Relaxed structures: NaSr2LaTi4O12

Biaxial strain was applied to NaSr2LaTi4O12 in the (001) plane. Positive strain is tensile. The atoms and the rest of the lattice relaxed, so that the only stress is the imposed one.

NaSr2LaTi4O12 (P-42m), -1.6% biaxial strain in the (001) plane, relaxed in PBE (VASP):
{"group": "P-42m", "cell": {"a": 5.432, "c": 7.984}, "sites": [["La", "1a", 0, 0, 0], ["Na", "1d", 0.5, 0.5, 0], ["O", "2e", 0, 0.5, 0], ["O", "2f", 0, 0.5, 0.5], ["O", "4n", 0.2044, 0.2044, 0.2443], ["O", "4n", 0.2863, 0.2863, 0.7512], ["Sr", "1b", 0.5, 0.5, 0.5], ["Sr", "1c", 0, 0, 0.5], ["Ti", "4m", 0, 0.5, 0.2473]]}

NaSr2LaTi4O12 (P-42m), -0.8% biaxial strain in the (001) plane, relaxed in PBE (VASP):
{"group": "P-42m", "cell": {"a": 5.476, "c": 7.935}, "sites": [["La", "1a", 0, 0, 0], ["Na", "1d", 0.5, 0.5, 0], ["O", "2e", 0, 0.5, 0], ["O", "2f", 0, 0.5, 0.5], ["O", "4n", 0.2073, 0.2073, 0.2441], ["O", "4n", 0.2827, 0.2827, 0.751], ["Sr", "1b", 0.5, 0.5, 0.5], ["Sr", "1c", 0, 0, 0.5], ["Ti", "4m", 0, 0.5, 0.2474]]}

NaSr2LaTi4O12 (P-42m), +0.8% biaxial strain in the (001) plane, relaxed in PBE (VASP):
{"group": "P-42m", "cell": {"a": 5.565, "c": 7.846}, "sites": [["La", "1a", 0, 0, 0], ["Na", "1d", 0.5, 0.5, 0], ["O", "2e", 0, 0.5, 0], ["O", "2f", 0, 0.5, 0.5], ["O", "4n", 0.2125, 0.2125, 0.2439], ["O", "4n", 0.2762, 0.2762, 0.7507], ["Sr", "1b", 0.5, 0.5, 0.5], ["Sr", "1c", 0, 0, 0.5], ["Ti", "4m", 0, 0.5, 0.2475]]}

NaSr2LaTi4O12 (P-42m), +1.6% biaxial strain in the (001) plane, relaxed in PBE (VASP):
{"group": "P-42m", "cell": {"a": 5.609, "c": 7.806}, "sites": [["La", "1a", 0, 0, 0], ["Na", "1d", 0.5, 0.5, 0], ["O", "2e", 0, 0.5, 0], ["O", "2f", 0, 0.5, 0.5], ["O", "4n", 0.2148, 0.2148, 0.2438], ["O", "4n", 0.2732, 0.2732, 0.7506], ["Sr", "1b", 0.5, 0.5, 0.5], ["Sr", "1c", 0, 0, 0.5], ["Ti", "4m", 0, 0.5, 0.2476]]}

NaSr2LaTi4O12 (P-42m), +1.6% biaxial strain in the (001) plane, other dimensions held, relaxed in PBE (VASP):
{"group": "P-42m", "cell": {"a": 5.609, "c": 7.89}, "sites": [["La", "1a", 0, 0, 0], ["Na", "1d", 0.5, 0.5, 0], ["O", "2e", 0, 0.5, 0], ["O", "2f", 0, 0.5, 0.5], ["O", "4n", 0.2139, 0.2139, 0.2433], ["O", "4n", 0.2741, 0.2741, 0.7503], ["Sr", "1b", 0.5, 0.5, 0.5], ["Sr", "1c", 0, 0, 0.5], ["Ti", "4m", 0, 0.5, 0.2474]]}
